Crystal record: Rh2Co3Ni (C2/m)

The starting structure is that of Co (Fm-3m), with 1/6 of the Co replaced by Ni and 1/3 of the Co replaced by Rh in one ordered arrangement.

How was it computed?
We optimised the atoms and lattice with plane-wave r2SCAN in our DFT code, keeping the symmetry. For comparison we relaxed it with the hybrid HSE06 (our DFT code) and PBEsol (our DFT code).

Computing times, on virtual CPUs of a shared AMD EPYC server
Method | k-points | One run
r2SCAN (our DFT code) | 14×14×6 | 3.7 min on 2 CPUs
PBEsol (our DFT code) | 14×14×6 | 74 s on 2 CPUs
r2SCAN+rVV10 (our DFT code) | 14×14×6 | 55 s on 4 CPUs
TM (VASP) | 14×14×6 | not given
HSE12s (our DFT code) | 11×11×5 | 87 s on 16 CPUs
HSE06 (our DFT code) | 11×11×5 | 1.9 min on 12 CPUs
PBEsol+DMFT (w2dynamics) | 14×14×14 | not given
One run is the wall time to compute the 6-atom cell from scratch, at fixed geometry with those k-points, plus any analysis of its bands, orbitals and charges, which differs between methods. DMFT's k-points and times are for primitive cells, which can have fewer atoms, and one run covers its bands and all the iterations of its loop.

r2SCAN tends to overstate a metal's moments. HSE06 tends to make a metal's bands too wide and its moments too large, so a GGA is often nearer to measurement. The density of states is a broadened average over interpolated bands, and can be 20% or more from the value at the Fermi level itself. Bulk Rh2Co3Ni was computed with parallel spins. At its relaxed geometry under PBEsol, the lower of two antiparallel starts ends within 15 meV per magnetic atom, so the true order is left open. That test may not hold for r2SCAN, which finds much larger moments.

Where are the atoms?
The crystal is monoclinic (C2/m). Its primitive cell in POSCAR format:
Rh2Co3Ni
1.0
-1.7562 -1.3022 -3.8338
-1.7562 1.3022 -3.8338
7.2155 0 -0.008
Co Ni Rh
3 1 2
Direct
0.8326 0.8326 0.158
0.5 0.5 0
0.1674 0.1674 0.842
0.5 0.5 0.5
0.8358 0.8358 0.6757
0.1642 0.1642 0.3243

What does the calculation predict?
Property | r2SCAN | HSE06 | PBEsol
Formation energy (eV/atom) | 0.010 | −0.207 | 0.062
Spin moment per atom (μB) | 1.38 | 1.54 | 1.08
Volume per atom (Å³) | 12.01 | 12.85 | 11.64
Bulk modulus (GPa) | n/a | n/a | 238
Density of states at E_F (states/eV per atom) | 0.86 | 0.32 | 1.35

It has no band gap in r2SCAN, and the states at the Fermi level are mainly Co d and Rh d. It has none in HSE12s or HSE06 either. Dynamical mean-field theory (PBEsol+DMFT in w2dynamics; U = 7.3 eV and J = 0.88 eV on Co d; U = 8.5 eV and J = 0.93 eV on Ni d; U = 4.5 eV and J = 0.67 eV on Rh d) describes the paramagnet at 600 K. Such results depend on U and J. The paramagnet is a Fermi liquid. It has a mass enhancement of 2.2 and unscreened d moments of up to 1.0 μB.

What is known of its stability?
At 0 K, r2SCAN finds no imaginary vibration at the zone centre.